Relaxed structures: Ca2Ta2O7

In Ca2Ta2O7, one Ca atom in 8 was replaced by Pd or Re. All runs used one cell of 44 atoms, in which the atoms and the lattice relaxed.

Ca2Ta2O7 (Fd-3m), relaxed in HISS:
{"group": "Fd-3m", "origin": 2, "cell": {"a": 10.397}, "sites": [["Ca", "16c", 0, 0, 0], ["O", "8a", 0.125, 0.125, 0.125], ["O", "48f", 0.0667, 0.375, 0.875], ["Ta", "16d", 0, 0, 0.5]]}

Pd substituting for Ca in Ca2Ta2O7 (Fd-3m), 1 in 8, relaxed in HSE06:
{"group": "P2/m", "cell": {"a": 7.345, "b": 7.389, "c": 10.421, "beta": 90.57}, "sites": [["Ca", "1a", 0, 0, 0], ["Ca", "1f", 0, 0.5, 0.5], ["Ca", "1h", 0.5, 0.5, 0.5], ["Ca", "4o", 0.2608, 0.2529, 0.7526], ["O", "2m", 0.2375, 0, 0.1882], ["O", "2m", 0.2513, 0, 0.5692], ["O", "2m", 0.2725, 0, 0.8882], ["O", "2n", 0.2453, 0.5, 0.3189], ["O", "2n", 0.2495, 0.5, 0.9326], ["O", "2n", 0.2533, 0.5, 0.6279], ["O", "4o", 0.0539, 0.3065, 0.1245], ["O", "4o", 0.0561, 0.1924, 0.3756], ["O", "4o", 0.4398, 0.3133, 0.1281], ["O", "4o", 0.4414, 0.192, 0.3753], ["Pd", "1d", 0.5, 0, 0], ["Ta", "1b", 0, 0.5, 0], ["Ta", "1c", 0, 0, 0.5], ["Ta", "1e", 0.5, 0.5, 0], ["Ta", "1g", 0.5, 0, 0.5], ["Ta", "4o", 0.2475, 0.2502, 0.2503]]}

Pd substituting for Ca in Ca2Ta2O7 (Fd-3m), 1 in 8, relaxed in PBEsol:
{"group": "P2/m", "cell": {"a": 7.33, "b": 7.373, "c": 10.399, "beta": 90.59}, "sites": [["Ca", "1a", 0, 0, 0], ["Ca", "1f", 0, 0.5, 0.5], ["Ca", "1h", 0.5, 0.5, 0.5], ["Ca", "4o", 0.2619, 0.2532, 0.7529], ["O", "2m", 0.2375, 0, 0.1872], ["O", "2m", 0.2513, 0, 0.5702], ["O", "2m", 0.271, 0, 0.8878], ["O", "2n", 0.2458, 0.5, 0.3201], ["O", "2n", 0.2495, 0.5, 0.9314], ["O", "2n", 0.2533, 0.5, 0.6279], ["O", "4o", 0.0528, 0.3055, 0.1245], ["O", "4o", 0.0552, 0.1935, 0.3757], ["O", "4o", 0.441, 0.312, 0.1279], ["O", "4o", 0.4427, 0.1932, 0.3753], ["Pd", "1d", 0.5, 0, 0], ["Ta", "1b", 0, 0.5, 0], ["Ta", "1c", 0, 0, 0.5], ["Ta", "1e", 0.5, 0.5, 0], ["Ta", "1g", 0.5, 0, 0.5], ["Ta", "4o", 0.2474, 0.2503, 0.2504]]}

Pd substituting for Ca in Ca2Ta2O7 (Fd-3m), 1 in 8, relaxed in r2SCAN:
{"group": "P2/m", "cell": {"a": 7.347, "b": 7.388, "c": 10.422, "beta": 90.55}, "sites": [["Ca", "1a", 0, 0, 0], ["Ca", "1f", 0, 0.5, 0.5], ["Ca", "1h", 0.5, 0.5, 0.5], ["Ca", "4o", 0.2602, 0.2528, 0.7525], ["O", "2m", 0.2378, 0, 0.1874], ["O", "2m", 0.2513, 0, 0.5698], ["O", "2m", 0.2708, 0, 0.8875], ["O", "2n", 0.2457, 0.5, 0.3195], ["O", "2n", 0.2495, 0.5, 0.932], ["O", "2n", 0.2531, 0.5, 0.6278], ["O", "4o", 0.0533, 0.306, 0.1245], ["O", "4o", 0.0556, 0.193, 0.3756], ["O", "4o", 0.4405, 0.3124, 0.1279], ["O", "4o", 0.4421, 0.1927, 0.3753], ["Pd", "1d", 0.5, 0, 0], ["Ta", "1b", 0, 0.5, 0], ["Ta", "1c", 0, 0, 0.5], ["Ta", "1e", 0.5, 0.5, 0], ["Ta", "1g", 0.5, 0, 0.5], ["Ta", "4o", 0.2477, 0.2502, 0.2503]]}

Pd substituting for Ca in Ca2Ta2O7 (Fd-3m), 1 in 8, relaxed in HISS:
{"group": "P2/m", "cell": {"a": 7.321, "b": 7.362, "c": 10.385, "beta": 90.53}, "sites": [["Ca", "1a", 0, 0, 0], ["Ca", "1f", 0, 0.5, 0.5], ["Ca", "1h", 0.5, 0.5, 0.5], ["Ca", "4o", 0.26, 0.2524, 0.7527], ["O", "2m", 0.2382, 0, 0.1879], ["O", "2m", 0.2512, 0, 0.5692], ["O", "2m", 0.2734, 0, 0.8887], ["O", "2n", 0.2456, 0.5, 0.3187], ["O", "2n", 0.2495, 0.5, 0.9328], ["O", "2n", 0.2531, 0.5, 0.6279], ["O", "4o", 0.054, 0.3065, 0.1245], ["O", "4o", 0.0564, 0.1922, 0.3756], ["O", "4o", 0.4399, 0.313, 0.1278], ["O", "4o", 0.4414, 0.1919, 0.3753], ["Pd", "1d", 0.5, 0, 0], ["Ta", "1b", 0, 0.5, 0], ["Ta", "1c", 0, 0, 0.5], ["Ta", "1e", 0.5, 0.5, 0], ["Ta", "1g", 0.5, 0, 0.5], ["Ta", "4o", 0.2478, 0.2502, 0.2502]]}

Re substituting for Ca in Ca2Ta2O7 (Fd-3m), 1 in 8, spin-polarized, relaxed in HSE06:
{"group": "P2/m", "cell": {"a": 7.348, "b": 7.416, "c": 10.443, "beta": 90.75}, "sites": [["Ca", "1a", 0, 0, 0], ["Ca", "1f", 0, 0.5, 0.5], ["Ca", "1h", 0.5, 0.5, 0.5], ["Ca", "4o", 0.259, 0.2536, 0.7509], ["O", "2m", 0.2347, 0, 0.1914], ["O", "2m", 0.2517, 0, 0.5688], ["O", "2m", 0.2702, 0, 0.8868], ["O", "2n", 0.2432, 0.5, 0.3208], ["O", "2n", 0.2493, 0.5, 0.9325], ["O", "2n", 0.2537, 0.5, 0.6279], ["O", "4o", 0.054, 0.3069, 0.1244], ["O", "4o", 0.0544, 0.1926, 0.376], ["O", "4o", 0.4378, 0.3171, 0.13], ["O", "4o", 0.4413, 0.1918, 0.3756], ["Re", "1d", 0.5, 0, 0], ["Ta", "1b", 0, 0.5, 0], ["Ta", "1c", 0, 0, 0.5], ["Ta", "1e", 0.5, 0.5, 0], ["Ta", "1g", 0.5, 0, 0.5], ["Ta", "4o", 0.2465, 0.2511, 0.2515]]}

Re substituting for Ca in Ca2Ta2O7 (Fd-3m), 1 in 8, spin-polarized, relaxed in PBEsol:
{"group": "P2/m", "cell": {"a": 7.33, "b": 7.397, "c": 10.415, "beta": 90.76}, "sites": [["Ca", "1a", 0, 0, 0], ["Ca", "1f", 0, 0.5, 0.5], ["Ca", "1h", 0.5, 0.5, 0.5], ["Ca", "4o", 0.26, 0.254, 0.7512], ["O", "2m", 0.2368, 0, 0.1893], ["O", "2m", 0.2517, 0, 0.57], ["O", "2m", 0.271, 0, 0.8876], ["O", "2n", 0.2448, 0.5, 0.3215], ["O", "2n", 0.2492, 0.5, 0.931], ["O", "2n", 0.2536, 0.5, 0.6281], ["O", "4o", 0.0525, 0.3054, 0.1243], ["O", "4o", 0.0534, 0.1936, 0.3758], ["O", "4o", 0.4391, 0.314, 0.1289], ["O", "4o", 0.4428, 0.1931, 0.3756], ["Re", "1d", 0.5, 0, 0], ["Ta", "1b", 0, 0.5, 0], ["Ta", "1c", 0, 0, 0.5], ["Ta", "1e", 0.5, 0.5, 0], ["Ta", "1g", 0.5, 0, 0.5], ["Ta", "4o", 0.2465, 0.251, 0.2514]]}

Re substituting for Ca in Ca2Ta2O7 (Fd-3m), 1 in 8, spin-polarized, relaxed in r2SCAN:
{"group": "P2/m", "cell": {"a": 7.348, "b": 7.416, "c": 10.443, "beta": 90.76}, "sites": [["Ca", "1a", 0, 0, 0], ["Ca", "1f", 0, 0.5, 0.5], ["Ca", "1h", 0.5, 0.5, 0.5], ["Ca", "4o", 0.2586, 0.2534, 0.7509], ["O", "2m", 0.2351, 0, 0.1908], ["O", "2m", 0.2517, 0, 0.5694], ["O", "2m", 0.2699, 0, 0.8868], ["O", "2n", 0.2437, 0.5, 0.3215], ["O", "2n", 0.2493, 0.5, 0.9318], ["O", "2n", 0.2536, 0.5, 0.6279], ["O", "4o", 0.0532, 0.3062, 0.1244], ["O", "4o", 0.0537, 0.1933, 0.3759], ["O", "4o", 0.4383, 0.3161, 0.1298], ["O", "4o", 0.442, 0.1925, 0.3757], ["Re", "1d", 0.5, 0, 0], ["Ta", "1b", 0, 0.5, 0], ["Ta", "1c", 0, 0, 0.5], ["Ta", "1e", 0.5, 0.5, 0], ["Ta", "1g", 0.5, 0, 0.5], ["Ta", "4o", 0.2465, 0.2512, 0.2515]]}

Re substituting for Ca in Ca2Ta2O7 (Fd-3m), 1 in 8, spin-polarized, relaxed in HISS:
{"group": "P2/m", "cell": {"a": 7.325, "b": 7.392, "c": 10.409, "beta": 90.72}, "sites": [["Ca", "1a", 0, 0, 0], ["Ca", "1f", 0, 0.5, 0.5], ["Ca", "1h", 0.5, 0.5, 0.5], ["Ca", "4o", 0.2582, 0.2531, 0.7508], ["O", "2m", 0.2347, 0, 0.1915], ["O", "2m", 0.2516, 0, 0.5686], ["O", "2m", 0.2696, 0, 0.8864], ["O", "2n", 0.2432, 0.5, 0.3206], ["O", "2n", 0.2493, 0.5, 0.9327], ["O", "2n", 0.2535, 0.5, 0.6277], ["O", "4o", 0.0542, 0.3071, 0.1244], ["O", "4o", 0.0546, 0.1926, 0.376], ["O", "4o", 0.4378, 0.3173, 0.1301], ["O", "4o", 0.4412, 0.1917, 0.3756], ["Re", "1d", 0.5, 0, 0], ["Ta", "1b", 0, 0.5, 0], ["Ta", "1c", 0, 0, 0.5], ["Ta", "1e", 0.5, 0.5, 0], ["Ta", "1g", 0.5, 0, 0.5], ["Ta", "4o", 0.2466, 0.2511, 0.2515]]}
